Crystal record: Mg6TeSO12 (R-3)

This crystal was derived from Mg3TeO6 (R-3) by replacing 50% of the Te by Se in an ordered pattern, then replacing Se by S.

Method
We optimised the atoms and lattice with plane-wave r2SCAN in VASP, keeping the symmetry. We then ran the hybrid PBE0@PBE (GPAW) on the result. For comparison we relaxed it with PBEsol (VASP) and the machine-learned potential SevenNet-l3i5.

Computing times, on virtual CPUs of a shared server
Method | k-points | One run
r2SCAN (VASP) | 4×4×4 | not given
r2SCAN (GPAW) | 4×4×4 | 5.2 min on 8 CPUs
PBEsol (VASP) | 4×4×4 | not given
mBJ (VASP) | 4×4×4 | not given
PBE0@PBE (GPAW) | 2×2×2 | 2.5 min on 4 CPUs
SevenNet-l3i5 | n/a | 1.3 s on 1 CPU
One run is the wall time to compute the 20-atom cell from scratch, at fixed geometry with those k-points, plus any analysis of its bands, orbitals and charges, which differs between methods.

Spin-orbit coupling is left out of the properties listed below, though the crystal holds Te. The formation energy's elemental references include the S8 molecule.

Structure
The crystal is trigonal, R-3 (No. 148, hexagonal axes), with a = 8.368 Å, c = 10.142 Å. Its sites are O 18f (0.1648, 0.1888, 0.3840), 18f (0.1818, 0.0323, 0.0938); Mg 18f (0.2677, 0.0450, 0.2842); S 3a (0, 0, 0); Te 3b (0, 0, 1/2). Mg has 6 O at 1.98 to 2.32 Å; Te has 6 O at 1.90 Å; S has 6 O at 1.70 Å.

Properties
Property | Method and value
Band gap (eV) | r2SCAN gives 3.72, PBE0@PBE gives 5.71, PBEsol gives 2.83
Formation energy (eV/atom) | r2SCAN gives −2.302, PBEsol gives −2.170
Volume per atom (Å³) | r2SCAN gives 10.25, PBEsol gives 10.36, SevenNet-l3i5 gives 10.73
Mean static permittivity | PBEsol gives 9.8
Bulk modulus (GPa) | PBEsol gives 139, SevenNet-l3i5 gives 138
Harmonic-mean electron mass (m_e) | r2SCAN gives 0.468, PBEsol gives 0.451
Long-wavelength refractive index | PBEsol gives 1.81

In r2SCAN the gap is indirect; the valence edge is mainly O p. mBJ in the program VASP disagrees on the harmonic-mean electron mass, giving 0.651 m_e.

Stability
At 0 K, PBEsol finds no imaginary vibration at the zone centre.